Tetragonal Co8Ni4As4P from first principles

The starting structure is that of Ni12P5 (I4/m), with the Ni on one of its sites replaced by Co, and the P on one of its sites replaced by As.

VASP relaxed the atoms and the lattice in PBE, with PBE PAW potentials (P, Co, Ni_pv, As), a 520 eV cutoff, Gaussian smearing of 0.1 eV and 6×6×6 k-points along the computed cell's own vectors. The spins are collinear and spin–orbit coupling is left out, so no moment has an orbital part. An atom's moment is the part within a sphere round it, so the atoms' moments needn't add up to the cell's.

Computing times, on virtual CPUs of a shared Intel Xeon server
Method | k-points | Work | Runs | Total CPU time
PBE (VASP) | 6×6×6 | 1 cell of 17 atoms, relaxed | 4 | 6.5 h
A total includes any relaxation, mostly from another method's geometry, and further runs for band edges, spin states, other properties or references, whose cells and meshes can differ.

The PBE formation energy is against the pure elements, each relaxed by the same method, and has no fitted corrections. In a test on known compounds, such values lay typically 0.05 eV per atom from measured enthalpies, and over 0.18 in one case of ten. It doesn't show whether the crystal is stable against other compounds.

The crystal is tetragonal, I4/m (No. 87), with a = 8.706 Å, c = 5.242 Å. These and the sites are of the conventional cell, and the computed one has 17 atoms.

Element | Site | Position | Spin moment in PBE (μB)
P | 2a | 0, 0, 0 | 0.00
Co | 16i | 0.1108, 0.1815, 0.2429 | 0.02
Ni | 8h | 0.3547, 0.0709, 0 | 0.01
As | 8h | 0.1964, 0.4081, 0 | 0.00

Property | Method and value
Net spin moment of the 17-atom cell | PBE gives 0.14 μB
Formation energy | PBE gives −0.239 eV/atom
Volume | PBE gives 11.69 Å³ per atom

In PBE the state given has no atom with a moment of 0.1 μB or more, and no gap or one of under 0.1 eV. Its spins started with sizes of 2.5 μB on Co and 1.5 μB on Ni. The crystal was first relaxed from a start with parallel spins, and two other patterns of signs were then tried at that geometry. Both ended with much the same moments as the first. An order that wasn't tried may lie lower. The relaxation kept the symmetry of the atoms and their starting spins. Any distortions of under 0.02 Å were then averaged out.